SrCr7O12 (Im-3)

The starting structure is that of SrMn7O12 (Im-3), with Mn replaced by Cr.

VASP relaxed the atoms and the lattice in PBE+U, with PBE PAW potentials (O, Cr_pv, Sr_sv), a 520 eV cutoff, Gaussian smearing of 0.05 eV, U = 3.7 eV on Cr d and 4×4×4 k-points along the computed cell's own vectors. r2SCAN was run once at that geometry, with no U, from the same starting spins. Its potential for Cr has the 3p shell in the core. The spins are collinear and spin–orbit coupling is left out, so no moment has an orbital part. An atom's moment is the part within a sphere round it, so the atoms' moments needn't add up to the cell's. In a test, such moments on V to Ni lay typically 0.2 to 0.4 μB from measured ordered moments. In a test, a search of spin orders like the one below ended with antiparallel spins for three in four known antiferromagnets, and with parallel ones for seven in eight ferromagnets.

Computing times, on virtual CPUs of a shared server
Method | k-points | Work | Runs | Total CPU time
PBE+U (VASP) | 4×4×4 | 1 cell of 20 atoms, relaxed | 5 | 1.9 h
r2SCAN (VASP) | 4×4×4 | 1 cell of 20 atoms, fixed geometry | 1 | 10 min
A total includes any relaxation, mostly from another method's geometry, and further runs for band edges, spin states, other properties or references, whose cells and meshes can differ.

A machine-learned potential finds that the relaxed structure, once disturbed, distorts and gains about 18 meV per atom or more. In a metal, r2SCAN tends to overstate moments. The PBE+U formation energy is against the pure elements, each relaxed by the same method but with no U on Cr. It includes the fitted corrections of Wang et al. (2021) that the Materials Project uses: −0.687 eV for each O and −1.999 eV for each Cr. In a test on known compounds, such values lay typically 0.05 eV per atom from measured enthalpies, and over 0.18 in one case of ten. It doesn't show whether the crystal is stable against other compounds.

The crystal is cubic (Im-3). Its 20-atom cell in POSCAR format:
SrCr7O12
1.0
-3.7522 3.7522 3.7522
3.7522 -3.7522 3.7522
3.7522 3.7522 -3.7522
O Cr Sr
12 7 1
Direct
0.3126 0.1279 0.8154
0.6874 0.8721 0.1846
0.3126 0.4972 0.1846
0.6874 0.5028 0.8154
0.8154 0.3126 0.1279
0.1846 0.6874 0.8721
0.1846 0.3126 0.4972
0.8154 0.6874 0.5028
0.1279 0.8154 0.3126
0.8721 0.1846 0.6874
0.4972 0.1846 0.3126
0.5028 0.8154 0.6874
0.5 0 0
0 0 0.5
0 0.5 0
0.5 0.5 0.5
0.5 0.5 0
0 0.5 0.5
0.5 0 0.5
0 0 0

Spin moments in μB, in the same order of atoms:
PBE+U: −0.09 −0.09 −0.09 −0.09 −0.09 −0.09 −0.09 −0.09 −0.09 −0.09 −0.09 −0.09 2.84 2.84 2.84 2.84 3.06 3.06 3.06 0.00
r2SCAN: −0.05 −0.05 −0.05 −0.05 −0.05 −0.05 −0.05 −0.05 −0.05 −0.05 −0.05 −0.05 2.74 2.74 2.74 2.74 3.03 3.03 3.03 0.00

Net spin moment of the 20-atom cell: PBE+U gives 20.00 μB, r2SCAN gives 19.99 μB
Formation energy: PBE+U gives −2.281 eV/atom
Volume: PBE+U gives 10.57 Å³ per atom

In PBE+U the state given has parallel spins, and no gap or one of under 0.1 eV. Its spins started with sizes of 4 μB on Cr. The crystal was first relaxed from a start with parallel spins, and two other patterns of signs were then tried at that geometry. The first state is the one given. The nearest other had antiparallel spins that don't cancel, with a net moment of 2.00 μB for this cell, and lay 43 meV per atom of Cr above it. An order that wasn't tried may lie lower. The relaxation kept the symmetry of the atoms and their starting spins. Any distortions of under 0.02 Å were then averaged out.